Relaxed structures: C

Biaxial strain was applied to pure C in the (111) plane. Positive strain is tensile. The atoms and the rest of the lattice relaxed, so that the only stress is the imposed one.

C (Fd-3m), -1.5% biaxial strain in the (111) plane, relaxed in PBE (VASP):
{"group": "R-3m", "cell": {"a": 2.489, "c": 6.2}, "sites": [["C", "6c", 0, 0, 0.1248]]}

C (Fd-3m), -0.75% biaxial strain in the (111) plane, relaxed in PBE (VASP):
{"group": "R-3m", "cell": {"a": 2.508, "c": 6.194}, "sites": [["C", "6c", 0, 0, 0.3751]]}

C (Fd-3m), +0.75% biaxial strain in the (111) plane, relaxed in PBE (VASP):
{"group": "R-3m", "cell": {"a": 2.546, "c": 6.185}, "sites": [["C", "6c", 0, 0, 0.3749]]}

C (Fd-3m), +1.5% biaxial strain in the (111) plane, relaxed in PBE (VASP):
{"group": "R-3m", "cell": {"a": 2.565, "c": 6.18}, "sites": [["C", "6c", 0, 0, 0.3749]]}

C (Fd-3m), +1.5% biaxial strain in the (111) plane, other dimensions held, relaxed in PBE (VASP):
{"group": "R-3m", "cell": {"a": 2.565, "c": 6.189}, "sites": [["C", "6c", 0, 0, 0.3749]]}
